Relaxed structures: MoCS

Films of MoCS with (010) faces were cut to different thicknesses. Each has the bulk's composition, and bare surfaces. Indices refer to the conventional cell of the ordered crystal (Cmc21). The in-plane lattice was held at the bulk's, and all atoms relaxed.

The (010) surface of MoCS (Cmc21), 5.0 Å film, relaxed in PBEsol (GPAW):
6
Lattice="4.536 0 0 0 3.0129 0 0 0 16.3783" pbc="T T F"
S 0.698 1.506 6.371
C 3.558 1.506 6.955
Mo 2.208 0 7.554
Mo 4.476 1.506 8.825
C 1.29 0 9.423
S 2.966 0 10.007

The (010) surface of MoCS (Cmc21), 10.1 Å film, relaxed in PBEsol (GPAW):
12
Lattice="4.536 0 0 0 3.0129 0 0 0 21.4259" pbc="T T F"
S 0.696 1.506 5.747
C 3.559 1.506 6.338
Mo 2.209 0 6.925
Mo 4.475 1.506 8.212
C 1.294 0 8.798
S 2.962 0 9.391
S 0.694 0 12.035
C 3.562 0 12.628
Mo 2.207 1.506 13.214
Mo 4.477 0 14.501
C 1.291 1.506 15.088
S 2.964 1.506 15.678

The (010) surface of MoCS (Cmc21), 15.1 Å film, relaxed in PBEsol (GPAW):
18
Lattice="4.536 0 0 0 3.0129 0 0 0 26.4734" pbc="T T F"
S 1.024 1.506 6.241
Mo 2.667 0 7.31
C 4.134 1.506 7.317
C 1.211 0 8.785
Mo 4.327 1.506 9.444
S 2.482 0 9.887
S 0.239 0 11.548
Mo 2.104 1.506 11.798
C 3.472 0 12.676
C 1.204 1.506 13.798
Mo 4.372 0 14.676
S 2.507 1.506 14.925
S 0.214 1.506 16.586
Mo 2.059 0 17.029
C 3.479 1.506 17.688
C 1.866 0 19.157
Mo 0.399 1.506 19.163
S 3.292 0 20.232

The (010) surface of MoCS (Cmc21), 20.2 Å film, relaxed in PBEsol (GPAW):
24
Lattice="4.536 0 0 0 3.0129 0 0 0 31.5209" pbc="T T F"
S 1.076 1.506 6.244
Mo 2.718 0 7.309
C 4.185 1.506 7.32
C 1.264 0 8.788
Mo 4.384 1.506 9.453
S 2.534 0 9.891
S 0.289 0 11.548
Mo 2.16 1.506 11.796
C 3.525 0 12.686
C 1.258 1.506 13.773
Mo 4.457 0 14.674
S 2.542 1.506 14.928
S 0.274 1.506 16.593
Mo 2.189 0 16.847
C 3.526 1.506 17.748
C 1.257 0 18.835
Mo 4.428 1.506 19.725
S 2.557 0 19.973
S 0.266 0 21.63
Mo 2.116 1.506 22.068
C 3.532 0 22.732
Mo 0.45 0 24.211
C 1.917 1.506 24.201
S 3.344 1.506 25.277
